Relaxed structures: HfPtAl

One point defect at a time was put into HfPtAl: Al vacancy; Pt-on-Al antisite; Pt vacancy (next to 6 Al and 3 Hf). The perfect cell has 27 atoms. Its lattice was held, and the atoms relaxed.

HfPtAl (P31m), relaxed in r2SCAN:
{"group": "P31m", "cell": {"a": 7.028, "c": 3.666}, "sites": [["Al", "3c", 0, 0.7446, 0.4999], ["Hf", "3c", 0, 0.4044, 0], ["Pt", "1a", 0, 0, 0.9999], ["Pt", "2b", "1/3", "2/3", 0.5002]]}

HfPtAl (started in P31m), relaxed in PBEsol:
{"group": "P-62m", "cell": {"a": 7.045, "c": 3.598}, "sites": [["Al", "3g", 0, 0.2586, 0.5], ["Hf", "3f", 0, 0.5987, 0], ["Pt", "1a", 0, 0, 0], ["Pt", "2d", "1/3", "2/3", 0.5]]}

A neutral Al vacancy in HfPtAl (P31m), 27-atom cell, relaxed in r2SCAN:
26
Lattice="-7.028 0 -3.666 3.514 6.0864 -3.666 3.514 -6.0864 -3.666" pbc="T T T"
Hf 2.84 0 -7.371
Hf -1.413 -2.447 -7.347
Pt -0.015 0 -7.325
Hf -1.413 2.447 -7.347
Al 5.279 0 -5.585
Al -2.665 -4.575 -5.546
Pt -3.469 -2.048 -5.514
Pt 3.519 -2.017 -5.539
Pt -3.469 2.048 -5.514
Pt 3.519 2.017 -5.539
Al -2.665 4.575 -5.546
Pt -0.09 -3.983 -5.447
Al 0.872 -1.493 -5.436
Al -1.764 0 -5.443
Al 0.872 1.493 -5.436
Pt -0.09 3.983 -5.447
Hf 2.098 -3.646 -3.737
Hf 2.902 0 -3.665
Hf 2.098 3.646 -3.737
Hf -1.481 -2.409 -3.57
Hf -4.095 0 -3.609
Hf -1.481 2.409 -3.57
Pt -0.046 0 -3.521
Al 0.984 -1.594 -1.851
Al 0.984 1.594 -1.851
Pt 0.001 0 -0.154

A neutral Al vacancy in HfPtAl (P31m), 27-atom cell, relaxed in PBEsol:
26
Lattice="-7.0453 0 -3.598 3.5226 6.1014 -3.598 3.5226 -6.1014 -3.598" pbc="T T T"
Hf -1.37 -2.451 -7.221
Pt 0.012 0 -7.186
Hf 2.843 0 -7.214
Hf -1.37 2.451 -7.221
Al -2.65 -4.582 -5.469
Pt -3.472 -2.06 -5.465
Al 5.285 0 -5.461
Pt -3.472 2.06 -5.465
Al -2.65 4.582 -5.469
Pt 3.527 -2.019 -5.408
Al -1.783 0 -5.367
Pt 3.527 2.019 -5.408
Pt -0.084 -3.999 -5.324
Al 0.873 -1.51 -5.302
Al 0.873 1.51 -5.302
Pt -0.084 3.999 -5.324
Hf 2.099 -3.699 -3.669
Hf 2.099 3.699 -3.669
Hf 2.865 0 -3.594
Hf -1.511 -2.408 -3.5
Hf -4.091 0 -3.544
Hf -1.511 2.408 -3.5
Pt -0.096 0 -3.424
Al 0.989 -1.626 -1.823
Al 0.989 1.626 -1.823
Pt -0.018 0 -0.176

A neutral Pt-on-Al antisite in HfPtAl (P31m), 27-atom cell, relaxed in r2SCAN:
27
Lattice="-7.028 0 -3.666 3.514 6.0864 -3.666 3.514 -6.0864 -3.666" pbc="T T T"
Hf -1.471 -2.5 -7.352
Pt -0.077 0 -7.379
Hf 2.86 0 -7.372
Hf -1.471 2.5 -7.352
Pt 3.529 -2.049 -5.609
Al 0.892 -1.536 -5.556
Al 5.243 0 -5.615
Al 0.892 1.536 -5.556
Pt 3.529 2.049 -5.609
Pt -3.505 -1.986 -5.485
Al -1.779 0 -5.495
Pt -3.505 1.986 -5.485
Al -2.648 -4.473 -5.438
Pt -0.147 -3.899 -5.391
Pt -0.147 3.899 -5.391
Al -2.648 4.473 -5.438
Hf 2.124 -3.658 -3.758
Hf 2.124 3.658 -3.758
Pt 0.135 0 -3.704
Hf 2.922 0 -3.736
Pt -6.846 0 -3.593
Hf -4.08 0 -3.554
Hf -1.459 -2.291 -3.545
Hf -1.459 2.291 -3.545
Al 0.941 -1.516 -1.848
Al 0.941 1.516 -1.848
Pt -1.917 0 -1.733

A neutral Pt-on-Al antisite in HfPtAl (P31m), 27-atom cell, relaxed in PBEsol:
27
Lattice="-7.0453 0 -3.598 3.5226 6.1014 -3.598 3.5226 -6.1014 -3.598" pbc="T T T"
Pt 0.173 0 -10.628
Pt -0.062 0 -7.329
Hf 2.855 0 -7.25
Hf -1.461 -2.486 -7.234
Hf -1.461 2.486 -7.234
Pt 3.522 -2.062 -5.491
Al 0.895 -1.543 -5.486
Al 5.179 0 -5.516
Al 0.895 1.543 -5.486
Pt 3.522 2.062 -5.491
Pt -3.525 -1.97 -5.384
Al -1.771 0 -5.439
Pt -3.525 1.97 -5.384
Al -2.609 -4.413 -5.333
Pt -0.112 -3.915 -5.31
Pt -0.112 3.915 -5.31
Al -2.609 4.413 -5.333
Hf 2.118 -3.663 -3.666
Hf 2.875 0 -3.657
Hf 2.118 3.663 -3.666
Pt 0.119 0 -3.639
Hf -1.441 -2.277 -3.489
Hf -4.082 0 -3.485
Hf -1.441 2.277 -3.489
Al 0.921 -1.506 -1.771
Al 0.921 1.506 -1.771
Pt -1.902 0 -1.655

A neutral Pt vacancy (next to 6 Al and 3 Hf) in HfPtAl (P31m), 27-atom cell, relaxed in r2SCAN:
{"group": "R3m", "cell": {"a": 12.173, "c": 10.998}, "sites": [["Al", "9b", 0.1597, 0.0798, 0.5036], ["Al", "9b", 0.1602, 0.0801, 0.1377], ["Al", "9b", 0.1663, 0.0832, 0.8573], ["Hf", "9b", 0.0423, 0.5212, 0.6641], ["Hf", "9b", 0.066, 0.533, 0.9962], ["Hf", "9b", 0.0672, 0.5336, 0.3396], ["Pt", "3a", 0, 0, 0.319], ["Pt", "3a", 0, 0, 0.6843], ["Pt", "18c", 0.0048, 0.3381, 0.1668]]}

A neutral Pt vacancy (next to 6 Al and 3 Hf) in HfPtAl (P31m), 27-atom cell, relaxed in PBEsol:
{"group": "R3m", "cell": {"a": 12.203, "c": 10.794}, "sites": [["Al", "9b", 0.1609, 0.0804, 0.5037], ["Al", "9b", 0.1615, 0.0808, 0.137], ["Al", "9b", 0.1675, 0.0837, 0.858], ["Hf", "9b", 0.0439, 0.5219, 0.6641], ["Hf", "9b", 0.0676, 0.5338, 0.9961], ["Hf", "9b", 0.069, 0.5345, 0.3398], ["Pt", "3a", 0, 0, 0.318], ["Pt", "3a", 0, 0, 0.6851], ["Pt", "18c", 0.0001, 0.3284, 0.5001]]}
